Magnetic moments of GdGaSn2 (I-42d)

The starting structure is that of NdGaSb2 (I-42d), with Nd replaced by Gd, and Sb replaced by Sn.

Method
VASP relaxed the atoms and the lattice in PBE+U, with PBE PAW potentials (Ga_d, Sn_d, Gd), a 520 eV cutoff, Gaussian smearing of 0.1 eV, U = 6 eV on Gd f and 6×6×6 k-points along the computed cell's own vectors. The spins are collinear and spin–orbit coupling is left out, so no moment has an orbital part. An atom's moment is the part within a sphere round it, so the atoms' moments needn't add up to the cell's. In a test, a search of spin orders like the one below ended with antiparallel spins for three in four known antiferromagnets, and with parallel ones for seven in eight ferromagnets.

Computing times, on virtual CPUs of a shared server
Method | k-points | Work | Runs | Total CPU time
PBE+U (VASP) | 6×6×6 | 1 cell of 16 atoms, relaxed | 7 | 26 h
A total includes any relaxation, mostly from another method's geometry, and further runs for band edges, spin states, other properties or references, whose cells and meshes can differ.

A machine-learned potential finds that the relaxed structure, once disturbed, distorts and gains about 81 meV per atom or more. The PBE+U formation energy is against the pure elements, each relaxed by the same method, and has no fitted corrections. In a test on known compounds, such values lay typically 0.05 eV per atom from measured enthalpies, and over 0.18 in one case of ten. It doesn't show whether the crystal is stable against other compounds.

Structure
The crystal is tetragonal (I-42d). Its 16-atom cell in extended XYZ format, in Å:
16
Lattice="0 -4.4205 0 -4.4205 0 0 2.2103 -2.2103 -21.3062" pbc="T T T"
Ga -1.474 -3.315 -15.98
Ga -1.105 -0.736 -5.327
Ga 1.474 -5.526 -15.98
Ga -3.315 -3.684 -5.327
Sn 0 -2.21 -3.086
Sn 0 -4.421 -13.739
Sn -2.21 -2.21 -7.567
Sn 0 -2.21 -18.22
Sn 0 0 0
Sn -2.21 -4.421 -10.653
Sn 0 -2.21 -10.653
Sn -2.21 -2.21 0
Gd -2.21 -4.421 -18.793
Gd 0 -4.421 -8.139
Gd -2.21 -2.21 -13.167
Gd -2.21 -4.421 -2.514

Spin moments in μB, in the same order of atoms:
PBE+U: 0.00 0.00 0.00 0.00 0.02 0.02 −0.02 −0.02 0.00 0.00 0.00 0.00 6.94 6.94 −6.94 −6.94

Results
Property | Method and value
Net spin moment of the 16-atom cell | PBE+U gives 0.00 μB
Formation energy | PBE+U gives −0.350 eV/atom
Volume | PBE+U gives 26.02 Å³ per atom

In PBE+U the state given has antiparallel spins that cancel, and no gap or one of under 0.1 eV. Its spins started with sizes of 7 μB on Gd. The crystal was first relaxed from a start with parallel spins, and two other patterns of signs were then tried at that geometry. The lower lay 5 meV per atom of Gd below the first state, so it was relaxed in its turn and is the one given. The first had parallel spins, with a net moment of 28.71 μB for this cell. So small a difference leaves the true order open. The relaxation kept the symmetry of the atoms and their starting spins. Any distortions of under 0.02 Å were then averaged out.